KNaPdSe2 (Cmc21)

The starting structure is a calculated one, made by putting other elements into a structure from the Materials Project or the Crystallography Open Database and relaxing it with the learned potential PET-OMat.

We optimised the atoms and lattice with plane-wave PBEsol in our DFT code, keeping the symmetry. We then ran the hybrid HSE06 (our DFT code) and r2SCAN (VASP) on the result. For comparison we relaxed it with the machine-learned potential PET-OMAD-S.

Computing times, on virtual CPUs of a shared AMD EPYC server
Method | k-points | One run
PBEsol (our DFT code) | 8×8×3 | 84 s on 1 CPU
r2SCAN (VASP) | 8×8×3 | not given
HSE06 (our DFT code) | 4×4×2 | 86 s on 2 CPUs
HISS (our DFT code) | 4×4×2 | 77 s on 2 CPUs
PET-OMAD-S | n/a | under 1 s on 1 CPU
One run is the wall time to compute the 10-atom cell from scratch, at fixed geometry with those k-points, plus any analysis of its bands, orbitals and charges, which differs between methods. Semilocal runs correct the energies, forces and stresses of HSE06 (our DFT code) and HISS (our DFT code) for a coarse k-mesh, and a single run's time leaves them out.

The HSE06 k-mesh is coarse, which can put its gap about 0.1 eV off.

The crystal is orthorhombic (Cmc21). Its primitive cell in POSCAR format:
KNaPdSe2
1.0
1.8762 -5.6891 0
1.8762 5.6891 0
0 0 11.5129
Na K Se Pd
2 2 4 2
Direct
0.565 0.435 0.2157
0.435 0.565 0.7157
0.8291 0.1709 0.9995
0.1709 0.8291 0.4995
0.7203 0.2797 0.7259
0.2797 0.7203 0.2259
0.5508 0.4492 0.9491
0.4492 0.5508 0.4491
0.8652 0.1348 0.3373
0.1348 0.8652 0.8373

Band gap (eV): PBEsol gives 0.86, HSE06 gives 1.85, r2SCAN gives 1.15
Formation energy (eV/atom): PBEsol gives −0.841, PET-OMAD-S gives −0.836
Volume per atom (Å³): PBEsol gives 24.58, PET-OMAD-S gives 24.62
Bulk modulus (GPa): PBEsol gives 32, PET-OMAD-S gives 30
Harmonic-mean electron mass (m_e): PBEsol gives 0.562, HSE06 gives 0.568, r2SCAN gives 0.619
Harmonic-mean hole mass (m_e): PBEsol gives 1.70, HSE06 gives 1.14, r2SCAN gives 1.75

In PBEsol the gap is indirect; the valence edge is mainly Se p and Pd d; the conduction edge is mainly Se p and Pd d.

At 0 K, PBEsol finds no imaginary vibration at the zone centre.